Relaxed structures: La2TiIr4Ge3

One point defect at a time was put into La2TiIr4Ge3: Ge vacancy (4-fold site); Ti-on-Ge antisite (4-fold site); La interstitial. The perfect cell has 30 atoms. Its lattice was held, and the atoms relaxed.

A neutral Ge vacancy (4-fold site) in La2TiIr4Ge3 (P-4m2), 30-atom cell, relaxed in r2SCAN:
{"group": "C222", "cell": {"a": 5.927, "b": 17.782, "c": 10.706}, "sites": [["Ge", "4g", 0, 0.1643, 0], ["Ge", "4k", 0.25, 0.25, 0.3724], ["Ge", "8l", 0.2451, 0.4171, 0.6253], ["Ir", "2c", 0, 0.5, 0.5], ["Ir", "2d", 0, 0, 0.5], ["Ir", "4h", 0, 0.1667, 0.5], ["Ir", "4h", 0, 0.3327, 0.5], ["Ir", "4k", 0.25, 0.25, 0.135], ["Ir", "8l", 0.2448, 0.4191, 0.8634], ["La", "4k", 0.25, 0.25, 0.7485], ["La", "8l", 0.2411, 0.0843, 0.2543], ["Ti", "2a", 0, 0, 0], ["Ti", "4g", 0, 0.3337, 0]]}

A neutral Ge vacancy (4-fold site) in La2TiIr4Ge3 (P-4m2), 30-atom cell, relaxed in PBEsol:
{"group": "C222", "cell": {"a": 5.88, "b": 17.641, "c": 10.65}, "sites": [["Ge", "4g", 0, 0.1636, 0], ["Ge", "4k", 0.25, 0.25, 0.3711], ["Ge", "8l", 0.2448, 0.4172, 0.6278], ["Ir", "2c", 0, 0.5, 0.5], ["Ir", "2d", 0, 0, 0.5], ["Ir", "4h", 0, 0.1665, 0.5], ["Ir", "4h", 0, 0.3328, 0.5], ["Ir", "4k", 0.25, 0.25, 0.1352], ["Ir", "8l", 0.238, 0.4211, 0.8654], ["La", "4k", 0.25, 0.25, 0.7491], ["La", "8l", 0.2397, 0.0844, 0.2548], ["Ti", "2a", 0, 0, 0], ["Ti", "4g", 0, 0.3334, 0]]}

A neutral Ti-on-Ge antisite (4-fold site) in La2TiIr4Ge3 (P-4m2), 30-atom cell, relaxed in r2SCAN:
{"group": "C222", "cell": {"a": 5.927, "b": 17.782, "c": 10.706}, "sites": [["Ge", "4g", 0, 0.1662, 0], ["Ge", "4k", 0.25, 0.25, 0.3775], ["Ge", "8l", 0.2469, 0.4185, 0.6287], ["Ir", "2c", 0, 0.5, 0.5], ["Ir", "2d", 0, 0, 0.5], ["Ir", "4h", 0, 0.1647, 0.5], ["Ir", "4h", 0, 0.3347, 0.5], ["Ir", "4k", 0.25, 0.25, 0.1414], ["Ir", "8l", 0.2426, 0.4174, 0.8686], ["La", "4k", 0.25, 0.25, 0.7383], ["La", "8l", 0.2461, 0.0853, 0.2575], ["Ti", "2a", 0, 0, 0], ["Ti", "2b", 0, 0.5, 0], ["Ti", "4g", 0, 0.3272, 0]]}

A neutral Ti-on-Ge antisite (4-fold site) in La2TiIr4Ge3 (P-4m2), 30-atom cell, relaxed in PBEsol:
{"group": "C222", "cell": {"a": 5.88, "b": 17.641, "c": 10.65}, "sites": [["Ge", "4g", 0, 0.1663, 0], ["Ge", "4k", 0.25, 0.25, 0.3764], ["Ge", "8l", 0.2469, 0.4185, 0.6302], ["Ir", "2c", 0, 0.5, 0.5], ["Ir", "2d", 0, 0, 0.5], ["Ir", "4h", 0, 0.1645, 0.5], ["Ir", "4h", 0, 0.3348, 0.5], ["Ir", "4k", 0.25, 0.25, 0.1416], ["Ir", "8l", 0.2425, 0.4174, 0.8683], ["La", "4k", 0.25, 0.25, 0.7385], ["La", "8l", 0.2456, 0.0854, 0.2574], ["Ti", "2a", 0, 0, 0], ["Ti", "2b", 0, 0.5, 0], ["Ti", "4g", 0, 0.3273, 0]]}

A neutral La interstitial in La2TiIr4Ge3 (P-4m2), 30-atom cell, relaxed in r2SCAN:
31
Lattice="4.1912 4.1912 0 -8.3825 4.1912 0 0 0 10.7056" pbc="T T T"
Ti -0.009 4.283 0.004
Ti -3.89 8.112 0.174
Ge -6.088 6.25 0.414
Ge -2.532 2.442 0.615
Ir -2.215 4.678 1.419
Ir -6.151 3.815 1.476
Ir 2.119 4.323 1.474
La -0.05 2.075 2.684
La -4.337 6.186 2.876
La -0.088 6.201 2.955
Ge -6.361 4.043 3.934
Ge 2.021 4.144 3.922
Ge -2.219 4.168 3.882
Ir -2.158 2.087 5.217
Ir -0.161 4.087 5.227
Ir -6.396 6.142 5.185
Ir -4.234 8.284 5.242
Ir -4.256 4.121 5.301
Ir -2.175 6.188 5.361
Ge -0.124 1.944 6.631
Ge -0.035 6.249 6.639
Ge -4.281 6.18 6.653
La 1.853 3.953 7.181
La -6.355 4.048 7.794
La -2.084 4.184 7.87
Ir -4.043 2.098 9.125
Ir -4.414 6.3 9.149
Ir 0.858 2.352 9.272
La -1.316 0.956 9.398
Ge -2.062 6.272 10.287
Ti -4.259 4.242 10.5

A neutral La interstitial in La2TiIr4Ge3 (P-4m2), 30-atom cell, relaxed in PBEsol:
31
Lattice="4.1579 4.1579 0 -8.3158 4.1579 0 0 0 10.6497" pbc="T T T"
Ti -3.892 7.993 0.221
Ge -6.062 6.161 0.443
Ge -2.479 2.459 0.604
Ir -2.204 4.72 1.411
Ir -6.087 3.731 1.463
Ir 2.071 4.286 1.467
La -0.058 2.053 2.666
La -4.316 6.133 2.884
La -0.067 6.16 2.942
Ge -2.199 4.149 3.839
Ge -6.312 4.004 3.891
Ge 2.002 4.105 3.902
Ir -2.13 2.077 5.183
Ir -0.159 4.051 5.201
Ir -6.357 6.089 5.164
Ir -4.198 8.232 5.214
Ir -4.223 4.087 5.27
Ir -2.156 6.142 5.335
Ge -4.255 6.133 6.621
Ge -0.033 6.195 6.61
Ge -0.12 1.936 6.651
La 1.858 3.948 7.139
La -6.309 4.021 7.751
La -2.066 4.144 7.821
Ir -3.972 2.079 9.073
Ir -4.417 6.252 9.092
Ir 0.873 2.337 9.198
La -1.293 0.924 9.372
Ge -2.042 6.237 10.17
Ti -4.215 4.22 10.444
Ti -0.027 4.232 10.643
